Relaxed structures: TiTa5Pt2

One point defect at a time was put into TiTa5Pt2: Ti vacancy; Ta-on-Ti antisite. The perfect cell has 32 atoms. Its lattice was held, and the atoms relaxed.

A neutral Ti vacancy in TiTa5Pt2 (P-4m2), 32-atom cell, relaxed in r2SCAN:
{"group": "I-4m2", "cell": {"a": 10.307, "c": 10.216}, "sites": [["Pt", "8i", 0, 0.2503, 0.3761], ["Pt", "8i", 0, 0.2528, 0.8762], ["Ta", "2c", 0, 0.5, 0.25], ["Ta", "2d", 0, 0.5, 0.75], ["Ta", "4e", 0, 0, 0.2366], ["Ta", "16j", 0.1248, 0.2491, 0.1223], ["Ta", "16j", 0.1255, 0.247, 0.6247], ["Ti", "2b", 0, 0, 0.5], ["Ti", "4f", 0, 0.5, 0.0003]]}

A neutral Ti vacancy in TiTa5Pt2 (P-4m2), 32-atom cell, relaxed in PBEsol:
{"group": "I-4m2", "cell": {"a": 10.255, "c": 10.146}, "sites": [["Pt", "8i", 0, 0.2505, 0.3761], ["Pt", "8i", 0, 0.2534, 0.8763], ["Ta", "2c", 0, 0.5, 0.25], ["Ta", "2d", 0, 0.5, 0.75], ["Ta", "4e", 0, 0, 0.2362], ["Ta", "16j", 0.1249, 0.2489, 0.1223], ["Ta", "16j", 0.1254, 0.2468, 0.6248], ["Ti", "2b", 0, 0, 0.5], ["Ti", "4f", 0, 0.5, 0.0005]]}

A neutral Ta-on-Ti antisite in TiTa5Pt2 (P-4m2), 32-atom cell, relaxed in r2SCAN:
{"group": "I-4m2", "cell": {"a": 10.307, "c": 10.216}, "sites": [["Pt", "8i", 0, 0.2495, 0.379], ["Pt", "8i", 0, 0.2502, 0.8781], ["Ta", "2a", 0, 0, 0], ["Ta", "2c", 0, 0.5, 0.25], ["Ta", "2d", 0, 0.5, 0.75], ["Ta", "4e", 0, 0, 0.2527], ["Ta", "16j", 0.125, 0.2506, 0.1263], ["Ta", "16j", 0.1251, 0.2505, 0.6257], ["Ti", "2b", 0, 0, 0.5], ["Ti", "4f", 0, 0.5, 0.5]]}

A neutral Ta-on-Ti antisite in TiTa5Pt2 (P-4m2), 32-atom cell, relaxed in PBEsol:
{"group": "I-4m2", "cell": {"a": 10.255, "c": 10.146}, "sites": [["Pt", "8i", 0, 0.2495, 0.3791], ["Pt", "8i", 0, 0.2503, 0.8781], ["Ta", "2a", 0, 0, 0], ["Ta", "2c", 0, 0.5, 0.25], ["Ta", "2d", 0, 0.5, 0.75], ["Ta", "4e", 0, 0, 0.2532], ["Ta", "16j", 0.125, 0.2506, 0.1264], ["Ta", "16j", 0.1251, 0.2506, 0.6257], ["Ti", "2b", 0, 0, 0.5], ["Ti", "4f", 0, 0.5, 0.5]]}
